Relaxed structures: Al13Os4

Shear strain was applied to Al13Os4 between [001] and [010]. The strain is the decrease of the right angle between them, in hundredths of a radian. Only the atoms relaxed in the strained cells.

Al13Os4 (C2/m), relaxed in PBEsol (VASP):
{"group": "C2/m", "cell": {"a": 17.6, "b": 4.215, "c": 7.762, "beta": 115.84}, "sites": [["Al", "2b", 0, 0.5, 0], ["Al", "4i", 0.0853, 0, 0.5683], ["Al", "4i", 0.0878, 0.5, 0.7993], ["Al", "4i", 0.0878, 0.5, 0.3662], ["Al", "4i", 0.1302, 0, 0.1576], ["Al", "4i", 0.2071, 0, 0.916], ["Al", "4i", 0.2407, 0.5, 0.3834], ["Os", "4i", 0.0086, 0, 0.8052], ["Os", "4i", 0.2055, 0.5, 0.7078]]}

Al13Os4 (C2/m), +1.2% shear strain between [001] and [010], relaxed in PBEsol (VASP):
{"group": "P-1", "cell": {"a": 4.215, "b": 7.762, "c": 9.038, "alpha": 114.94, "beta": 103.19, "gamma": 90.69}, "sites": [["Al", "1d", 0.5, 0, 0], ["Al", "2i", 0.0854, 0.5683, 0.1706], ["Al", "2i", 0.1287, 0.1576, 0.2604], ["Al", "2i", 0.2074, 0.9161, 0.4141], ["Al", "2i", 0.2591, 0.6166, 0.5187], ["Al", "2i", 0.4114, 0.2007, 0.8244], ["Al", "2i", 0.4144, 0.6338, 0.8244], ["Os", "2i", 0.0096, 0.8052, 0.0172], ["Os", "2i", 0.2938, 0.2922, 0.5889]]}

Al13Os4 (C2/m), +2.4% shear strain between [001] and [010], relaxed in PBEsol (VASP):
{"group": "P-1", "cell": {"a": 4.216, "b": 7.763, "c": 9.028, "alpha": 114.79, "beta": 102.9, "gamma": 91.38}, "sites": [["Al", "1d", 0.5, 0, 0], ["Al", "2i", 0.0856, 0.5683, 0.1706], ["Al", "2i", 0.1272, 0.1577, 0.2604], ["Al", "2i", 0.2076, 0.9163, 0.4139], ["Al", "2i", 0.2589, 0.6169, 0.5188], ["Al", "2i", 0.4106, 0.2007, 0.8244], ["Al", "2i", 0.4166, 0.6338, 0.8245], ["Os", "2i", 0.0105, 0.8052, 0.0173], ["Os", "2i", 0.2931, 0.2922, 0.5889]]}

Al13Os4 (C2/m), +3.6% shear strain between [001] and [010], relaxed in PBEsol (VASP):
{"group": "P-1", "cell": {"a": 4.216, "b": 7.763, "c": 9.017, "alpha": 114.65, "beta": 102.62, "gamma": 92.06}, "sites": [["Al", "1d", 0.5, 0, 0], ["Al", "2i", 0.0858, 0.5682, 0.1707], ["Al", "2i", 0.1256, 0.1579, 0.2603], ["Al", "2i", 0.2077, 0.9165, 0.4135], ["Al", "2i", 0.2587, 0.6173, 0.5191], ["Al", "2i", 0.4097, 0.2007, 0.8243], ["Al", "2i", 0.4188, 0.6337, 0.8245], ["Os", "2i", 0.0114, 0.8052, 0.0175], ["Os", "2i", 0.2924, 0.2923, 0.5889]]}
